Relaxed structures: Mg3BN3

Hydrostatic pressure was applied to Mg3BN3. The atoms and the lattice relaxed at each pressure.

Mg3BN3 (P63/m), relaxed in PBEsol (VASP):
{"group": "P6_3/m", "cell": {"a": 6.041, "c": 4.464}, "sites": [["B", "2c", "1/3", "2/3", 0.25], ["Mg", "6h", 0.0792, 0.7253, 0.75], ["N", "6h", 0.0981, 0.6914, 0.25]]}

Mg3BN3 (P63/m), relaxed in r2SCAN+D3(BJ) (VASP):
{"group": "P6_3/m", "cell": {"a": 6.004, "c": 4.433}, "sites": [["B", "2c", "1/3", "2/3", 0.25], ["Mg", "6h", 0.0779, 0.7243, 0.75], ["N", "6h", 0.0971, 0.6913, 0.25]]}

Mg3BN3 (P63/m), at 3 GPa, relaxed in r2SCAN (VASP):
{"group": "P6_3/m", "cell": {"a": 5.995, "c": 4.425}, "sites": [["B", "2c", "1/3", "2/3", 0.25], ["Mg", "6h", 0.078, 0.7244, 0.75], ["N", "6h", 0.0969, 0.6913, 0.25]]}

Mg3BN3 (P63/m), at 3 GPa, relaxed in PBEsol (VASP):
{"group": "P6_3/m", "cell": {"a": 6.006, "c": 4.423}, "sites": [["B", "2c", "1/3", "2/3", 0.25], ["Mg", "6h", 0.0796, 0.7257, 0.75], ["N", "6h", 0.0974, 0.6914, 0.25]]}

Mg3BN3 (P63/m), at 3 GPa, relaxed in r2SCAN+D3(BJ) (VASP):
{"group": "P6_3/m", "cell": {"a": 5.972, "c": 4.396}, "sites": [["B", "2c", "1/3", "2/3", 0.25], ["Mg", "6h", 0.0783, 0.7247, 0.75], ["N", "6h", 0.0964, 0.6913, 0.25]]}

Mg3BN3 (P63/m), at 6 GPa, relaxed in r2SCAN (VASP):
{"group": "P6_3/m", "cell": {"a": 5.965, "c": 4.389}, "sites": [["B", "2c", "1/3", "2/3", 0.25], ["Mg", "6h", 0.0784, 0.7248, 0.75], ["N", "6h", 0.0963, 0.6913, 0.25]]}

Mg3BN3 (P63/m), at 6 GPa, relaxed in PBEsol (VASP):
{"group": "P6_3/m", "cell": {"a": 5.974, "c": 4.386}, "sites": [["B", "2c", "1/3", "2/3", 0.25], ["Mg", "6h", 0.0799, 0.726, 0.75], ["N", "6h", 0.0967, 0.6913, 0.25]]}

Mg3BN3 (P63/m), at 6 GPa, relaxed in r2SCAN+D3(BJ) (VASP):
{"group": "P6_3/m", "cell": {"a": 5.941, "c": 4.364}, "sites": [["B", "2c", "1/3", "2/3", 0.25], ["Mg", "6h", 0.0786, 0.725, 0.75], ["N", "6h", 0.0958, 0.6913, 0.25]]}

Mg3BN3 (P63/m), at 9 GPa, relaxed in r2SCAN (VASP):
{"group": "P6_3/m", "cell": {"a": 5.936, "c": 4.357}, "sites": [["B", "2c", "1/3", "2/3", 0.25], ["Mg", "6h", 0.0787, 0.725, 0.75], ["N", "6h", 0.0958, 0.6913, 0.25]]}

Mg3BN3 (P63/m), at 9 GPa, relaxed in PBEsol (VASP):
{"group": "P6_3/m", "cell": {"a": 5.944, "c": 4.353}, "sites": [["B", "2c", "1/3", "2/3", 0.25], ["Mg", "6h", 0.0802, 0.7262, 0.75], ["N", "6h", 0.0961, 0.6913, 0.25]]}

Mg3BN3 (P63/m), at 9 GPa, relaxed in r2SCAN+D3(BJ) (VASP):
{"group": "P6_3/m", "cell": {"a": 5.913, "c": 4.333}, "sites": [["B", "2c", "1/3", "2/3", 0.25], ["Mg", "6h", 0.0789, 0.7252, 0.75], ["N", "6h", 0.0953, 0.6913, 0.25]]}

Mg3BN3 (P63/m), at 12 GPa, relaxed in r2SCAN (VASP):
{"group": "P6_3/m", "cell": {"a": 5.909, "c": 4.328}, "sites": [["B", "2c", "1/3", "2/3", 0.25], ["Mg", "6h", 0.0789, 0.7253, 0.75], ["N", "6h", 0.0952, 0.6913, 0.25]]}

Mg3BN3 (P63/m), at 12 GPa, relaxed in PBEsol (VASP):
{"group": "P6_3/m", "cell": {"a": 5.916, "c": 4.323}, "sites": [["B", "2c", "1/3", "2/3", 0.25], ["Mg", "6h", 0.0803, 0.7263, 0.75], ["N", "6h", 0.0955, 0.6912, 0.25]]}

Mg3BN3 (P63/m), at 12 GPa, relaxed in r2SCAN+D3(BJ) (VASP):
{"group": "P6_3/m", "cell": {"a": 5.887, "c": 4.304}, "sites": [["B", "2c", "1/3", "2/3", 0.25], ["Mg", "6h", 0.0791, 0.7254, 0.75], ["N", "6h", 0.0948, 0.6913, 0.25]]}
